Relaxed structures: NdFe4P12

One point defect at a time was put into NdFe4P12: Fe vacancy; C interstitial. The perfect cell has 34 atoms. Its lattice was held, and the atoms relaxed.

NdFe4P12 (Im-3), spin-polarized, relaxed in PBEsol (VASP):
{"group": "Im-3", "cell": {"a": 7.701}, "sites": [["Fe", "8c", 0.25, 0.25, 0.25], ["Nd", "2a", 0, 0, 0], ["P", "24g", 0, 0.1524, 0.351]]}

A neutral Fe vacancy in NdFe4P12 (Im-3), 34-atom cell, spin-polarized, relaxed in PBEsol (VASP):
{"group": "R-3", "cell": {"a": 10.892, "c": 13.339}, "sites": [["Fe", "3a", 0, 0, 0], ["Fe", "9d", 0, 0.5, 0.5], ["Fe", "9e", 0, 0.5, 0], ["Nd", "6c", 0, 0, 0.2517], ["P", "18f", 0.0154, 0.1843, 0.5804], ["P", "18f", 0.0155, 0.1826, 0.0829], ["P", "18f", 0.0476, 0.6007, 0.3508], ["P", "18f", 0.0499, 0.6013, 0.8509]]}

A neutral C interstitial in NdFe4P12 (Im-3), 34-atom cell, spin-polarized, relaxed in PBEsol (VASP):
35
Lattice="0 7.7015 0 7.7015 0 0 0 0 -7.7015" pbc="T T T"
P 2.684 1.157 -7.678
P 4.997 1.157 -7.678
P 2.691 6.537 -7.673
P 4.99 6.537 -7.673
P 7.691 2.836 -6.563
P 2.669 3.847 -6.503
P 5.011 3.847 -6.503
P 7.691 5.101 -6.499
C 7.691 0.913 -5.698
Fe 1.817 1.912 -5.732
Fe 5.864 1.912 -5.732
Fe 1.923 5.78 -5.731
Fe 5.758 5.78 -5.731
P 3.84 1.167 -4.979
P 3.84 6.539 -4.975
P 1.316 7.646 -4.923
P 6.365 7.646 -4.923
P 1.138 2.726 -3.773
P 6.543 2.726 -3.773
Nd 3.84 3.866 -3.785
P 1.146 5.027 -3.797
P 6.535 5.027 -3.797
P 1.181 0.007 -2.665
P 6.5 0.007 -2.665
P 3.84 1.168 -2.635
P 3.84 6.553 -2.631
Fe 1.918 1.937 -1.888
Fe 5.763 1.937 -1.888
Fe 1.918 5.778 -1.889
Fe 5.763 5.778 -1.889
P 7.691 2.71 -1.157
P 7.691 5.012 -1.15
P 2.671 3.856 -1.11
P 5.01 3.856 -1.11
Nd 7.691 7.678 -0.126
